ZrTiGe2Se2 (P4mm)

ZrTiGe2Se2 was modelled from ZrTiSi2Se2 (P4mm) by replacing Si by Ge.

VASP relaxed the cell in r2SCAN, with PBE PAW potentials (Ti_sv, Ge_d, Se, Zr_sv), a 500 eV cutoff, Gaussian smearing of 0.1 eV. A copy was also relaxed with PBEsol (GPAW) and the machine-learned potential PET-MAD-S 1.6.

Computing times, on virtual CPUs of a shared Intel Xeon server
Method | k-points | One run
r2SCAN (VASP) | 11×11×5 | not given
PBEsol (GPAW) | 11×11×5 | 2.4 min on 2 CPUs
revTPSS (VASP) | 11×11×5 | not given
HSE06 (VASP) | 6×6×3 | not given
HSE12 (VASP) | 6×6×3 | not given
PET-MAD-S 1.6 | n/a | under 1 s on 1 CPU
One run is the wall time to compute the 6-atom cell from scratch, at fixed geometry with those k-points, plus any analysis of its bands, orbitals and charges, which differs between methods.

data_ZrTiGe2Se2
_symmetry_space_group_name_H-M 'P4mm'
_symmetry_Int_Tables_number 99
_cell_length_a 3.664
_cell_length_b 3.664
_cell_length_c 8.147
_cell_angle_alpha 90
_cell_angle_beta 90
_cell_angle_gamma 90
loop_
_atom_site_label
_atom_site_fract_x
_atom_site_fract_y
_atom_site_fract_z
Ge1 0 0.5 0.7398
Ti1 0.5 0.5 0.4878
Se1 0 0 0.3767
Se2 0.5 0.5 0.1326
Zr1 0 0 0.0107

Property | r2SCAN | PBEsol | PET-MAD-S 1.6
Formation energy (eV/atom) | −1.012 | −1.002 | −1.021
Volume per atom (Å³) | 18.23 | 17.64 | 18.24
Bulk modulus (GPa) | 110 | 119 | 99
Shear modulus (GPa) | 73 | 79 | 64
Debye temperature from elasticity (K) | 413 | 427 | 386
Highest TO phonon at Γ (cm⁻¹) | n/a | 291 | 280

It has no band gap in r2SCAN.

At 0 K, PBEsol finds no imaginary vibration at the zone centre.